Relaxed structures: MgZn2O3

Biaxial strain was applied to MgZn2O3 in the (10-10) plane. Positive strain is tensile. The atoms and the rest of the lattice relaxed, so that the only stress is the imposed one.

MgZn2O3 (P3m1), -3% biaxial strain in the (10-10) plane, relaxed in PBEsol (VASP):
{"group": "Cm", "cell": {"a": 5.826, "b": 3.157, "c": 15.054, "beta": 90.01}, "sites": [["Mg", "2a", 0.1709, 0.5, 0.3302], ["Mg", "2a", 0.497, 0.5, 0.496], ["O", "2a", 0.1727, 0.5, 0.4605], ["O", "2a", 0.1729, 0.5, 0.1306], ["O", "2a", 0.173, 0.5, 0.7953], ["O", "2a", 0.4933, 0.5, 0.9629], ["O", "2a", 0.4933, 0.5, 0.6268], ["O", "2a", 0.4948, 0.5, 0.2976], ["Zn", "2a", 0.1705, 0.5, 0.6638], ["Zn", "2a", 0.1705, 0.5, 0.9989], ["Zn", "2a", 0.4956, 0.5, 0.1667], ["Zn", "2a", 0.4958, 0.5, 0.8313]]}

MgZn2O3 (P3m1), -1.5% biaxial strain in the (10-10) plane, relaxed in PBEsol (VASP):
{"group": "Cm", "cell": {"a": 5.731, "b": 3.206, "c": 15.286, "beta": 90.0}, "sites": [["Mg", "2a", 0.1688, 0.5, 0.3309], ["Mg", "2a", 0.4985, 0.5, 0.497], ["O", "2a", 0.1698, 0.5, 0.4597], ["O", "2a", 0.1699, 0.5, 0.7946], ["O", "2a", 0.17, 0.5, 0.1294], ["O", "2a", 0.4964, 0.5, 0.6263], ["O", "2a", 0.4965, 0.5, 0.962], ["O", "2a", 0.4973, 0.5, 0.2964], ["Zn", "2a", 0.1684, 0.5, 0.665], ["Zn", "2a", 0.1685, 0.5, 0.9997], ["Zn", "2a", 0.4979, 0.5, 0.8323], ["Zn", "2a", 0.4979, 0.5, 0.1672]]}

MgZn2O3 (P3m1), +1.5% biaxial strain in the (10-10) plane, relaxed in PBEsol (VASP):
{"group": "Cm", "cell": {"a": 5.546, "b": 3.303, "c": 15.752, "beta": 90.0}, "sites": [["Mg", "2a", 0.0016, 0, 0.5015], ["Mg", "2a", 0.1644, 0.5, 0.6679], ["O", "2a", 0.0026, 0, 0.7054], ["O", "2a", 0.0037, 0, 0.0394], ["O", "2a", 0.0039, 0, 0.3747], ["O", "2a", 0.163, 0.5, 0.8723], ["O", "2a", 0.1632, 0.5, 0.2066], ["O", "2a", 0.1636, 0.5, 0.5414], ["Zn", "2a", 0.0016, 0, 0.8317], ["Zn", "2a", 0.0018, 0, 0.1662], ["Zn", "2a", 0.1651, 0.5, 0.999], ["Zn", "2a", 0.1654, 0.5, 0.3332]]}

MgZn2O3 (P3m1), +3% biaxial strain in the (10-10) plane, relaxed in PBEsol (VASP):
{"group": "Cm", "cell": {"a": 5.457, "b": 3.352, "c": 15.985, "beta": 90.02}, "sites": [["Mg", "2a", 0.3377, 0, 0.3325], ["Mg", "2a", 0.4972, 0.5, 0.499], ["O", "2a", 0.3401, 0, 0.458], ["O", "2a", 0.3402, 0, 0.7929], ["O", "2a", 0.3406, 0, 0.127], ["O", "2a", 0.4922, 0.5, 0.6248], ["O", "2a", 0.4924, 0.5, 0.96], ["O", "2a", 0.4943, 0.5, 0.2939], ["Zn", "2a", 0.336, 0, 0.6676], ["Zn", "2a", 0.3363, 0, 0.0016], ["Zn", "2a", 0.4963, 0.5, 0.8345], ["Zn", "2a", 0.4966, 0.5, 0.1688]]}

MgZn2O3 (P3m1), +3% biaxial strain in the (10-10) plane, other dimensions held, relaxed in PBEsol (VASP):
{"group": "Cm", "cell": {"a": 5.637, "b": 3.352, "c": 15.985, "beta": 90.0}, "sites": [["Mg", "2a", 0.3352, 0, 0.3317], ["Mg", "2a", 0.4988, 0.5, 0.4986], ["O", "2a", 0.3362, 0, 0.4585], ["O", "2a", 0.3364, 0, 0.7937], ["O", "2a", 0.3365, 0, 0.1276], ["O", "2a", 0.4967, 0.5, 0.6257], ["O", "2a", 0.4967, 0.5, 0.9606], ["O", "2a", 0.4976, 0.5, 0.2941], ["Zn", "2a", 0.3343, 0, 0.6672], ["Zn", "2a", 0.3344, 0, 0.0009], ["Zn", "2a", 0.4986, 0.5, 0.834], ["Zn", "2a", 0.4987, 0.5, 0.168]]}
